Triclinic MgLiCuSiSTe3 from first principles

MgLiCuSiSTe3 was modelled from MgCu2SiSTe3 (Cm) by replacing 50% of the Cu by Li in an ordered pattern.

GPAW relaxed the cell in PBEsol, with GPAW's PBE PAW data sets, plane waves to 550 eV, Gaussian smearing of 0.02 eV. A copy was also relaxed with the hybrid HSE06 (VASP).

Computing times, on virtual CPUs of a shared Intel Xeon server
Method | k-points | One run
PBEsol (GPAW) | 5×5×5 | 3.9 min on 2 CPUs
r2SCAN (GPAW) | 5×5×5 | 3.4 min on 8 CPUs
PBE0 (VASP) | 3×3×3 | not given
HSE06 (VASP) | 3×3×3 | not given
One run is the wall time to compute the 8-atom cell from scratch, at fixed geometry with those k-points, plus any analysis of its bands, orbitals and charges, which differs between methods. Semilocal runs correct the energies, forces and stresses of PBE0 (VASP) and HSE06 (VASP) for a coarse k-mesh, and a single run's time leaves them out.

Spin-orbit coupling is left out of the properties listed below, though the crystal holds Te. The formation energy's elemental references include the S8 molecule. The HSE06 k-mesh is coarse, which can put its gap about 0.05 eV off.

Band gap (eV): PBEsol gives 1.14, HSE06 gives 2.05
Formation energy (eV/atom): PBEsol gives −0.525, HSE06 gives −0.670
Volume per atom (Å³): PBEsol gives 25.67, HSE06 gives 26.21
Bulk modulus (GPa): PBEsol gives 44

In PBEsol the gap is nearly direct; the valence edge is mainly Te p and Cu d. PBE0 typically makes a semiconductor's gap 0.5 eV too wide. The hybrid PBE0 in the program VASP disagrees on the band gap, giving 2.69 eV.

At 0 K, PBEsol finds no imaginary vibration at the zone centre.

The crystal is triclinic (P1). Its primitive cell in JSON:
{"lattice_angstrom": [[4.1842, -4.2671, 0.0617], [4.1955, 4.2779, -0.0597], [-4.0744, -0.088, 5.7363]], "species": ["Mg", "Si", "S", "Li", "Cu", "Te", "Te", "Te"], "fractional": [[0.4649, 0.4651, 0.4514], [0.0005, 0.0055, 0.4651], [0.1145, 0.089, 0.2393], [0.7839, 0.2124, 0.0065], [0.2234, 0.77, 0.997], [0.6221, 0.6403, 0.1939], [0.8851, 0.3651, 0.7359], [0.3384, 0.8856, 0.7311]]}